Relaxed structures: ScGaO3

In ScGaO3, every Ga atom was replaced by Al, Y, La or Bi. Each began in the structure of ScGaO3, and the atoms and the lattice relaxed within its symmetry.

ScAlO3 (R32), held on the lattice of ScGaO3, relaxed in PBEsol (VASP):
{"group": "R32", "cell": {"a": 5.154, "c": 13.929}, "sites": [["Al", "6c", 0, 0, 0.1025], ["O", "9d", 0, 0.2814, 0], ["O", "9e", 0, 0.6734, 0.5], ["Sc", "6c", 0, 0, 0.3943]]}
